Relaxed structures: Li2RuO3

The Ru and Li atoms of Li2RuO3 were arranged in different patterns on the sites that they share. All patterns used one cell of 12 atoms with 6 of these sites, and the atoms and the lattice relaxed.

Li2RuO3 (C2/c), C2 order with 56% unlike pairs, spin-polarized, relaxed in PBEsol (VASP) (doubtful):
{"group": "C2/c", "cell": {"a": 5.144, "b": 8.551, "c": 5.098, "beta": 112.39}, "sites": [["Li", "4e", 0, 0.0777, 0.75], ["Li", "4e", 0, 0.246, 0.25], ["O", "4c", 0.25, 0.25, 0], ["O", "8f", 0.2275, 0.4239, 0.5021], ["Ru", "4e", 0, 0.4069, 0.75]]}

Li2RuO3 (C2/m), C2 order with 50% unlike pairs, relaxed in r2SCAN (VASP):
{"group": "C2/m", "cell": {"a": 4.743, "b": 8.773, "c": 5.118, "beta": 107.22}, "sites": [["Li", "2b", 0, 0.5, 0], ["Li", "2c", 0, 0, 0.5], ["Li", "4h", 0, 0.3444, 0.5], ["O", "4i", 0.2335, 0, 0.2196], ["O", "8j", 0.2455, 0.1643, 0.7491], ["Ru", "4g", 0, 0.1762, 0]]}

Li2RuO3 (C2/m), C2 order with 50% unlike pairs, relaxed in PBEsol (VASP):
{"group": "C2/m", "cell": {"a": 4.741, "b": 8.741, "c": 5.124, "beta": 107.43}, "sites": [["Li", "2b", 0, 0.5, 0], ["Li", "2c", 0, 0, 0.5], ["Li", "4h", 0, 0.3436, 0.5], ["O", "4i", 0.2312, 0, 0.2191], ["O", "8j", 0.2459, 0.1651, 0.75], ["Ru", "4g", 0, 0.1761, 0]]}
